Li2Ca4HgCd (R-3m)

The starting structure is that of LiCa2Cd (Fm-3m), with half of the Cd replaced by Hg in one ordered arrangement.

How was it computed?
We optimised the atoms and lattice with plane-wave PBEsol in GPAW, keeping the symmetry. We then ran r2SCAN (GPAW) on the result. For comparison we relaxed it with the machine-learned potential PET-MAD-S 1.6.

Computing times, on virtual CPUs of a shared server
Method | k-points | One run
PBEsol (GPAW) | 9×9×9 | 5.5 min on 8 CPUs
r2SCAN (GPAW) | 9×9×9 | 21 min on 8 CPUs
PET-MAD-S 1.6 | n/a | under 1 s on 1 CPU
One run is the wall time to compute the 8-atom cell from scratch, at fixed geometry with those k-points, plus any analysis of its bands, orbitals and charges, which differs between methods.

The density of states is a broadened average over interpolated bands, and can be 20% or more from the value at the Fermi level itself.

What does the calculation predict?
Property | Method and value
Formation energy (eV/atom) | PBEsol gives −0.261, PET-MAD-S 1.6 gives −0.276
Volume per atom (Å³) | PBEsol gives 27.26, PET-MAD-S 1.6 gives 28.02
Bulk modulus (GPa) | PET-MAD-S 1.6 gives 26
Density of states at E_F (states/eV per atom) | PBEsol gives 0.94, r2SCAN gives 0.86
Shear modulus (GPa) | PET-MAD-S 1.6 gives 17
Highest phonon at Γ (cm⁻¹) | PET-MAD-S 1.6 gives 264

It has no band gap in PBEsol.

What is known of its stability?
At 0 K, local-orbital PBE in the program SIESTA finds no imaginary vibration at the zone centre.

Where are the atoms?
The crystal is trigonal (R-3m). Its primitive cell in JSON:
{"lattice_angstrom": [[-5.3604, 0.0, 0.0], [2.6802, -4.6422, 0.0], [2.6802, 1.5474, 8.7652]], "species": ["Li", "Li", "Ca", "Ca", "Ca", "Ca", "Cd", "Hg"], "fractional": [[0.5029, 0.2515, 0.7544], [0.4971, 0.7485, 0.2456], [0.7534, 0.3767, 0.1301], [0.2466, 0.6233, 0.8699], [0.7468, 0.8734, 0.6201], [0.2532, 0.1266, 0.3799], [0.0, 0.0, 0.0], [0.0, 0.5, 0.5]]}